Crystal record: TiTaCu2 (P2/m)

TiTaCu2 was derived from TiTaAl2 (P2/m; itself made from Ti by substitution) by replacing Al by Cu.

Method
r2SCAN: meta-GGA DFT (our DFT code), gave the structure
HSE06: hybrid DFT (our DFT code), relaxed for itself
PBEsol: plane-wave DFT (our DFT code), relaxed for itself

Computing times, on virtual CPUs of a shared AMD EPYC server
Method | k-points | One run
r2SCAN (our DFT code) | 8×12×8 | 55 s on 1 CPU
r2SCAN (VASP) | 8×12×8 | not given
PBEsol (our DFT code) | 8×12×8 | 38 s on 1 CPU
HISS (our DFT code) | 7×10×7 | 42 s on 4 CPUs
HSE06 (our DFT code) | 7×10×7 | 40 s on 4 CPUs
One run is the wall time to compute the 4-atom cell from scratch, at fixed geometry with those k-points, plus any analysis of its bands, orbitals and charges, which differs between methods.

A machine-learned potential finds that this structure, once disturbed, distorts and gains at least 120 meV per atom. HSE06 tends to make a metal's bands too wide and its moments too large, so a GGA is often nearer to measurement. The density of states is a broadened average over interpolated bands, and can be 20% or more from the value at the Fermi level itself.

Structure
{"space_group": "P2/m (No. 10)", "abc_angstrom": [4.602, 2.784, 4.768], "angles": [90, 106, 90], "sites": [["Cu", "1g", 0.5, 0, 0.5], ["Cu", "1f", 0, 0.5, 0.5], ["Ti", "1a", 0, 0, 0], ["Ta", "1e", 0.5, 0.5, 0]]}

Properties
Property | r2SCAN | HSE06 | PBEsol
Formation energy (eV/atom) | 0.217 | 0.261 | 0.177
Volume per atom (Å³) | 14.68 | 15.00 | 14.38
Bulk modulus (GPa) | n/a | n/a | 151
Density of states at E_F (states/eV per atom) | 0.70 | 0.59 | 0.75
Shear modulus (GPa) | n/a | n/a | 36
Debye temperature from elasticity (K) | n/a | n/a | 257

It has no band gap in r2SCAN, and the states at the Fermi level are mainly Ti d and Ta d. It has none in HISS or HSE06 either. r2SCAN+SOC in our DFT code has no result, as its cell changes shape by over a third as it relaxes. The machine-learned potential PET-OMat-S has no result, as it relaxes the crystal to another structure.

Stability
At 0 K, PBEsol finds no imaginary vibration at the zone centre. In r2SCAN it is unstable against its elements.